Crystal record: Sc4Ta2BC3 (P1)

Sc4Ta2BC3 was built from Sc2TaC2 (C2/c) by replacing 25% of the C by B in an ordered pattern.

The geometry is from r2SCAN (our DFT code, 500 eV cutoff). Values from the hybrid HSE06 (our DFT code), PBEsol (our DFT code) and the machine-learned potential PET-OMat-S follow a separate relaxation.

Computing times, on virtual CPUs of a shared AMD EPYC server
Method | k-points | One run
r2SCAN (our DFT code) | 8×8×7 | 2.8 min on 2 CPUs
PBEsol (our DFT code) | 8×8×7 | 3.4 min on 1 CPU
MS-B86bl (VASP) | 8×8×7 | not given
HSE06 (our DFT code) | 8×8×7 | 2.4 min on 8 CPUs
HSEsol (our DFT code) | 8×8×7 | 2.5 min on 8 CPUs
PET-OMat-S | n/a | under 1 s on 1 CPU
One run is the wall time to compute the 10-atom cell from scratch, at fixed geometry with those k-points, plus any analysis of its bands, orbitals and charges, which differs between methods.

The formation energy's elemental references include diamond-cubic C. HSE06 tends to make a metal's bands too wide and its moments too large, so a GGA is often nearer to measurement. The density of states is a broadened average over interpolated bands, and can be 20% or more from the value at the Fermi level itself.

Property | r2SCAN | HSE06 | PBEsol | PET-OMat-S
Formation energy (eV/atom) | −0.658 | −0.639 | −0.546 | −0.521
Volume per atom (Å³) | 15.00 | 14.91 | 14.60 | 15.11
Bulk modulus (GPa) | 136 | n/a | 138 | 120
Density of states within 0.4 eV of E_F (states/eV per atom) | 0.41 | 0.30 | 0.48 | n/a
Shear modulus (GPa) | 101 | n/a | 99 | 87
Debye temperature from elasticity (K) | 525 | n/a | 518 | 488

It has no band gap in r2SCAN, and the states at the Fermi level are mainly Sc d and Ta d. It has none in HSE06 or HSEsol either.

At 0 K, PBEsol finds no imaginary vibration at the zone centre. Its r2SCAN energy of mixing from Sc2TaC2 and Sc2TaB2 in the C2/c structure is −4 meV/atom.

The crystal is triclinic (P1). Its primitive cell in fractional coordinates:
a, b, c = 5.71, 5.665, 5.655 Å; α, β, γ = 98.54°, 98.97°, 120.54°
B 0.8129 0.6503 0.5007
C 0.1881 0.3465 0.5015
C 0.3466 0.1882 0.0011
C 0.653 0.8116 0.998
Sc 0.9206 0.0869 0.7524
Sc 0.0811 0.9244 0.2436
Sc 0.2546 0.763 0.7557
Sc 0.758 0.236 0.2489
Ta 0.5504 0.4378 0.7521
Ta 0.4346 0.5554 0.2461